Relaxed structures: Sc2Al

In Sc2Al, every Al atom was replaced by Si, Ge or In. Each began in the structure of Sc2Al, and the atoms and the lattice relaxed within its symmetry.

Sc2Al (P63/mmc), relaxed in PBEsol (our DFT code):
{"group": "P6_3/mmc", "cell": {"a": 4.85, "c": 6.088}, "sites": [["Al", "2c", "1/3", "2/3", 0.25], ["Sc", "2a", 0, 0, 0], ["Sc", "2d", "1/3", "2/3", 0.75]]}

Sc2Al (P63/mmc), relaxed in vdW-DF-cx (SIESTA):
{"group": "P6_3/mmc", "cell": {"a": 4.873, "c": 6.113}, "sites": [["Al", "2c", "1/3", "2/3", 0.25], ["Sc", "2a", 0, 0, 0], ["Sc", "2d", "1/3", "2/3", 0.75]]}

Sc2Si (P63/mmc), relaxed in PBEsol (our DFT code):
{"group": "P6_3/mmc", "cell": {"a": 4.679, "c": 5.835}, "sites": [["Sc", "2a", 0, 0, 0], ["Sc", "2d", "1/3", "2/3", 0.75], ["Si", "2c", "1/3", "2/3", 0.25]]}

Sc2Si (P63/mmc), relaxed in vdW-DF-cx (SIESTA):
{"group": "P6_3/mmc", "cell": {"a": 4.704, "c": 5.863}, "sites": [["Sc", "2a", 0, 0, 0], ["Sc", "2d", "1/3", "2/3", 0.75], ["Si", "2c", "1/3", "2/3", 0.25]]}

Sc2Ge (P63/mmc), relaxed in vdW-DF-cx (SIESTA):
{"group": "P6_3/mmc", "cell": {"a": 4.762, "c": 5.888}, "sites": [["Ge", "2c", "1/3", "2/3", 0.25], ["Sc", "2a", 0, 0, 0], ["Sc", "2d", "1/3", "2/3", 0.75]]}

Sc2In (P63/mmc), relaxed in PBEsol (our DFT code):
{"group": "P6_3/mmc", "cell": {"a": 4.99, "c": 6.198}, "sites": [["In", "2c", "1/3", "2/3", 0.25], ["Sc", "2a", 0, 0, 0], ["Sc", "2d", "1/3", "2/3", 0.75]]}

Sc2In (P63/mmc), relaxed in RPBE (GPAW):
{"group": "P6_3/mmc", "cell": {"a": 5.096, "c": 6.368}, "sites": [["In", "2c", "1/3", "2/3", 0.25], ["Sc", "2a", 0, 0, 0], ["Sc", "2d", "1/3", "2/3", 0.75]]}

Sc2In (P63/mmc), relaxed in vdW-DF-cx (SIESTA):
{"group": "P6_3/mmc", "cell": {"a": 5.015, "c": 6.218}, "sites": [["In", "2c", "1/3", "2/3", 0.25], ["Sc", "2a", 0, 0, 0], ["Sc", "2d", "1/3", "2/3", 0.75]]}

Sc2Si (P63/mmc), held on the lattice of Sc2Al, relaxed in PBEsol (our DFT code):
{"group": "P6_3/mmc", "cell": {"a": 4.85, "c": 6.088}, "sites": [["Sc", "2a", 0, 0, 0], ["Sc", "2d", "1/3", "2/3", 0.75], ["Si", "2c", "1/3", "2/3", 0.25]]}

Sc2Si (P63/mmc), held on the lattice of Sc2Al, relaxed in r2SCAN (our DFT code):
{"group": "P6_3/mmc", "cell": {"a": 4.887, "c": 6.168}, "sites": [["Sc", "2a", 0, 0, 0], ["Sc", "2d", "1/3", "2/3", 0.75], ["Si", "2c", "1/3", "2/3", 0.25]]}

Sc2Si (P63/mmc), held on the lattice of Sc2Al, relaxed in vdW-DF-cx (SIESTA):
{"group": "P6_3/mmc", "cell": {"a": 4.873, "c": 6.113}, "sites": [["Sc", "2a", 0, 0, 0], ["Sc", "2d", "1/3", "2/3", 0.75], ["Si", "2c", "1/3", "2/3", 0.25]]}
